Computed properties of TiHf2NbO8 (Cmmm)

The starting structure is that of TiO2 (P4_2/mnm), with 1/2 of the Ti replaced by Hf and 1/4 of the Ti replaced by Nb in one ordered arrangement.

VASP relaxed the cell in PBEsol, with PBE PAW potentials (O, Ti_sv, Nb_sv, Hf_pv), a 520 eV cutoff, Gaussian smearing of 0.1 eV. A copy was also relaxed with the machine-learned potential MACE-MPA-0.

Computing times, on virtual CPUs of a shared server
Method | k-points | One run
PBEsol (VASP) | 7×7×5 | 2.9 min on 6 CPUs
MACE-MPA-0 | n/a | under 1 s on 1 CPU
One run is the wall time to compute the 12-atom cell from scratch, at fixed geometry with those k-points, plus any analysis of its bands, orbitals and charges, which differs between methods.

PBEsol often misses the gap of magnetic compounds like this one. The spins were started parallel, and another order may lie lower. The k-mesh alone can make changes of about 3% in the density of states, so its trend here is hardly resolved.

{"space_group": "Cmmm (No. 65)", "abc_angstrom": [6.699, 6.762, 6.218], "angles": [90, 90, 90], "sites": [["O", "4g", 0.2976, 0, 0], ["O", "8n", 0, 0.1923, 0.2521], ["O", "4h", 0.2995, 0, 0.5], ["Ti", "2a", 0, 0, 0], ["Nb", "2d", 0, 0, 0.5], ["Hf", "4l", 0, 0.5, 0.2462]]}

Property | Method and value
Formation energy (eV/atom) | PBEsol gives −3.230, MACE-MPA-0 gives −3.280
Spin moment per atom (μB) | PBEsol gives 0.07
Volume per atom (Å³) | PBEsol gives 11.74, MACE-MPA-0 gives 12.19
Bulk modulus (GPa) | MACE-MPA-0 gives 197

It has no band gap in PBEsol, and the states at the Fermi level are mainly Ti d and Nb d.

At 0 K, MACE-MPA-0 finds it unstable, with imaginary vibration at the zone centre (down to 49i cm⁻¹).